Relaxed structures: Sn2GeSiO8

One point defect at a time was put into Sn2GeSiO8: O vacancy (site 1 of 4); O vacancy (site 4 of 4); Sn vacancy (site 1 of 2). The perfect cell has 24 atoms. Its lattice was held, and the atoms relaxed.

A neutral O vacancy (site 1 of 4) in Sn2GeSiO8 (Cmm2), 24-atom cell, relaxed in PBEsol (VASP) (doubtful: the result may have an error that comes from the set-up or the analysis):
23
Lattice="6.4074 0 0 0 -6.4223 0 -3.2037 3.2111 -6.0273" pbc="T T T"
Sn 0.066 0 -6.02
Sn -0.583 -3.211 -4.528
Sn 3.197 0 -4.471
O -1.163 0 -4.356
O 2.249 -3.211 -4.303
O 1.183 0 -4.317
O 0.006 -4.527 -2.979
O 0.006 -1.895 -2.979
Si 0.033 0 -2.965
O 3.253 -1.361 -2.924
O 3.253 1.361 -2.924
Si 3.025 -3.211 -2.832
O 4.41 -3.211 -1.731
O 1.305 0 -1.699
O 5.232 0 -1.669
Ge -0.023 -3.211 -1.624
O 1.899 -3.211 -1.576
Ge 3.31 0 -1.559
O 3.324 -5.224 -0.105
O -0.056 -4.397 -0.126
O -0.056 -2.026 -0.126
O 3.324 -1.199 -0.105
Sn 0.084 0 -0.009

A neutral O vacancy (site 4 of 4) in Sn2GeSiO8 (Cmm2), 24-atom cell, relaxed in PBEsol (VASP):
23
Lattice="6.4074 0 0 0 -6.4223 0 -3.2037 3.2111 -6.0273" pbc="T T T"
Sn 3.204 0.04 -4.46
Sn 0 -3.528 -4.294
O -2.043 -3.195 -4.345
O 2.043 -3.195 -4.345
O -1.151 0.118 -4.323
O 1.151 0.118 -4.323
Si 3.204 -3.196 -2.986
O 0 -1.837 -2.972
Si 0 -0.192 -2.988
O 3.204 -1.312 -2.918
O 3.204 1.366 -2.915
O 1.961 -3.219 -1.688
O 4.447 -3.219 -1.688
O 1.215 0.109 -1.722
O 5.192 0.109 -1.722
Ge 0 -3.213 -1.63
Ge 3.204 0.027 -1.546
O 0 -4.378 -0.088
O 0 -1.997 -0.143
O 3.204 -1.242 -0.135
Sn 0 -6.393 -0.036
O 3.204 -5.304 -0.014
Sn 3.204 -3.286 -0.044

A neutral Sn vacancy (site 1 of 2) in Sn2GeSiO8 (Cmm2), 24-atom cell, relaxed in PBEsol (VASP):
23
Lattice="6.4074 0 0 0 -6.4223 0 -3.2037 3.2111 -6.0273" pbc="T T T"
Sn 0 0 -6.012
Sn 3.204 0 -4.474
O -2.169 -3.211 -4.295
O 2.169 -3.211 -4.295
O -1.178 0 -4.328
O 1.178 0 -4.328
Si 0 0 -3.004
O 0 -4.618 -2.914
Si 3.204 -3.211 -2.896
O 0 -1.804 -2.914
O 3.204 -1.334 -2.889
O 3.204 1.334 -2.889
Ge 0 -3.211 -1.708
O 1.939 -3.211 -1.68
O 4.469 -3.211 -1.68
O 1.253 0 -1.701
O 5.154 0 -1.701
Ge 3.204 0 -1.49
O 3.204 -5.209 -0.143
O 0 -4.402 -0.132
O 0 -2.02 -0.132
O 3.204 -1.213 -0.143
Sn 0 0 -0.065
